Relaxed structures: SnSe2

Superlattices of SnSe2 and GeSe2 were built with (0001) interfaces. Each has n planes of Sn and then n of Ge, and n was varied. Each stands free: its atoms and lattice relaxed, so the two kinds of layer share one in-plane lattice. The two pure crystals are given unstrained, in the same structure.

SnGeSe4 (P-3m1), 2 + 2 superlattice, relaxed in PBE+D3(BJ):
{"group": "P-3m1", "cell": {"a": 3.747, "c": 23.331}, "sites": [["Ge", "2c", 0, 0, 0.1148], ["Se", "2d", "1/3", "2/3", 0.1776], ["Se", "2d", "1/3", "2/3", 0.438], ["Se", "2d", "1/3", "2/3", 0.7015], ["Se", "2d", "1/3", "2/3", 0.9486], ["Sn", "2c", 0, 0, 0.3683]]}
